Relaxed structures: Bi4Se4I3Cl

In Bi4Se4I3Cl, every Se atom was replaced by S or Te. Each began in the structure of Bi4Se4I3Cl, and the atoms and the lattice relaxed within its symmetry.

Bi4Se4I3Cl (Cm), relaxed in r2SCAN+D4 (our DFT code):
{"group": "Cm", "cell": {"a": 28.06, "b": 4.196, "c": 7.242, "beta": 104.95}, "sites": [["Bi", "2a", 0.0022, 0, 0.6712], ["Bi", "2a", 0.0034, 0.5, 0.168], ["Bi", "2a", 0.2476, 0, 0.5796], ["Bi", "2a", 0.2491, 0.5, 0.0825], ["Cl", "2a", 0.0655, 0, 0.0637], ["I", "2a", 0.0819, 0.5, 0.5875], ["I", "2a", 0.3277, 0.5, 0.8247], ["I", "2a", 0.3286, 0, 0.329], ["Se", "2a", 0.1922, 0.5, 0.3558], ["Se", "2a", 0.1934, 0, 0.8624], ["Se", "2a", 0.4463, 0, 0.7815], ["Se", "2a", 0.4477, 0.5, 0.2795]]}

Bi4Se4I3Cl (Cm), relaxed in LDA (CP2K):
{"group": "Cm", "cell": {"a": 26.777, "b": 4.138, "c": 7.139, "beta": 105.42}, "sites": [["Bi", "2a", 0.0021, 0, 0.6714], ["Bi", "2a", 0.004, 0.5, 0.1682], ["Bi", "2a", 0.247, 0, 0.5791], ["Bi", "2a", 0.2492, 0.5, 0.0829], ["Cl", "2a", 0.0696, 0, 0.0673], ["I", "2a", 0.0853, 0.5, 0.5908], ["I", "2a", 0.331, 0.5, 0.8272], ["I", "2a", 0.3322, 0, 0.3331], ["Se", "2a", 0.1883, 0.5, 0.3515], ["Se", "2a", 0.1897, 0, 0.8599], ["Se", "2a", 0.4427, 0, 0.7783], ["Se", "2a", 0.4446, 0.5, 0.2759]]}

Bi4S4I3Cl (Cm), relaxed in rVV10 (our DFT code):
{"group": "Cm", "cell": {"a": 26.889, "b": 4.176, "c": 7.203, "beta": 105.52}, "sites": [["Bi", "2a", 0.0015, 0.5, 0.1662], ["Bi", "2a", 0.2446, 0, 0.5765], ["Bi", "2a", 0.2462, 0.5, 0.0802], ["Bi", "2a", 0.4997, 0.5, 0.6681], ["Cl", "2a", 0.0688, 0, 0.0669], ["I", "2a", 0.0852, 0.5, 0.5912], ["I", "2a", 0.3308, 0.5, 0.8276], ["I", "2a", 0.3318, 0, 0.3321], ["S", "2a", 0.1911, 0.5, 0.3547], ["S", "2a", 0.1926, 0, 0.8619], ["S", "2a", 0.446, 0, 0.7817], ["S", "2a", 0.4474, 0.5, 0.2786]]}

Bi4Te4I3Cl (Cm), relaxed in rVV10 (our DFT code):
{"group": "Cm", "cell": {"a": 28.308, "b": 4.406, "c": 7.608, "beta": 105.56}, "sites": [["Bi", "2a", 0.0051, 0, 0.6774], ["Bi", "2a", 0.0079, 0.5, 0.1701], ["Bi", "2a", 0.2487, 0, 0.58], ["Bi", "2a", 0.2525, 0.5, 0.0863], ["Cl", "2a", 0.0693, 0, 0.0669], ["I", "2a", 0.0835, 0.5, 0.5893], ["I", "2a", 0.329, 0.5, 0.8235], ["I", "2a", 0.3311, 0, 0.3334], ["Te", "2a", 0.1856, 0.5, 0.3453], ["Te", "2a", 0.188, 0, 0.8607], ["Te", "2a", 0.4408, 0, 0.7775], ["Te", "2a", 0.4441, 0.5, 0.2752]]}

Bi4Te4I3Cl (Cm), relaxed in r2SCAN+D4 (our DFT code):
{"group": "Cm", "cell": {"a": 28.995, "b": 4.346, "c": 7.507, "beta": 104.99}, "sites": [["Bi", "2a", 0.0054, 0, 0.6769], ["Bi", "2a", 0.0071, 0.5, 0.1702], ["Bi", "2a", 0.2502, 0, 0.582], ["Bi", "2a", 0.2526, 0.5, 0.0859], ["Cl", "2a", 0.0652, 0, 0.0631], ["I", "2a", 0.0804, 0.5, 0.5857], ["I", "2a", 0.3263, 0.5, 0.8225], ["I", "2a", 0.3276, 0, 0.3288], ["Te", "2a", 0.1896, 0.5, 0.3517], ["Te", "2a", 0.1911, 0, 0.8612], ["Te", "2a", 0.4438, 0, 0.7793], ["Te", "2a", 0.4464, 0.5, 0.2784]]}

Bi4Te4I3Cl (Cm), relaxed in LDA (CP2K):
{"group": "Cm", "cell": {"a": 27.672, "b": 4.287, "c": 7.4, "beta": 105.47}, "sites": [["Bi", "2a", 0.0052, 0, 0.6773], ["Bi", "2a", 0.0078, 0.5, 0.1701], ["Bi", "2a", 0.2493, 0, 0.5809], ["Bi", "2a", 0.2527, 0.5, 0.0864], ["Cl", "2a", 0.0694, 0, 0.067], ["I", "2a", 0.0836, 0.5, 0.5891], ["I", "2a", 0.3292, 0.5, 0.8239], ["I", "2a", 0.3311, 0, 0.3333], ["Te", "2a", 0.1856, 0.5, 0.3462], ["Te", "2a", 0.1876, 0, 0.86], ["Te", "2a", 0.4404, 0, 0.7767], ["Te", "2a", 0.4436, 0.5, 0.2749]]}

Bi4S4I3Cl (Cm), held on the lattice of Bi4Se4I3Cl, relaxed in r2SCAN+D3(BJ) (our DFT code):
{"group": "Cm", "cell": {"a": 27.846, "b": 4.189, "c": 7.23, "beta": 105.04}, "sites": [["Bi", "2a", 0.0002, 0.5, 0.1648], ["Bi", "2a", 0.2463, 0, 0.5791], ["Bi", "2a", 0.2467, 0.5, 0.0805], ["Bi", "2a", 0.4997, 0.5, 0.6675], ["Cl", "2a", 0.0627, 0, 0.0602], ["I", "2a", 0.0803, 0.5, 0.5857], ["I", "2a", 0.3267, 0.5, 0.8252], ["I", "2a", 0.3271, 0, 0.3268], ["S", "2a", 0.1971, 0.5, 0.3629], ["S", "2a", 0.1976, 0, 0.8653], ["S", "2a", 0.4502, 0, 0.7849], ["S", "2a", 0.4509, 0.5, 0.2826]]}

Bi4S4I3Cl (Cm), held on the lattice of Bi4Se4I3Cl, relaxed in rVV10 (our DFT code):
{"group": "Cm", "cell": {"a": 27.433, "b": 4.255, "c": 7.343, "beta": 105.5}, "sites": [["Bi", "2a", 0.0005, 0, 0.3327], ["Bi", "2a", 0.2537, 0, 0.9196], ["Bi", "2a", 0.2543, 0.5, 0.4214], ["Bi", "2a", 0.4997, 0, 0.8353], ["Cl", "2a", 0.435, 0.5, 0.9372], ["I", "2a", 0.1703, 0.5, 0.6702], ["I", "2a", 0.1708, 0, 0.1726], ["I", "2a", 0.4171, 0, 0.4127], ["S", "2a", 0.051, 0, 0.7191], ["S", "2a", 0.0519, 0.5, 0.2175], ["S", "2a", 0.3047, 0.5, 0.1363], ["S", "2a", 0.3054, 0, 0.6397]]}
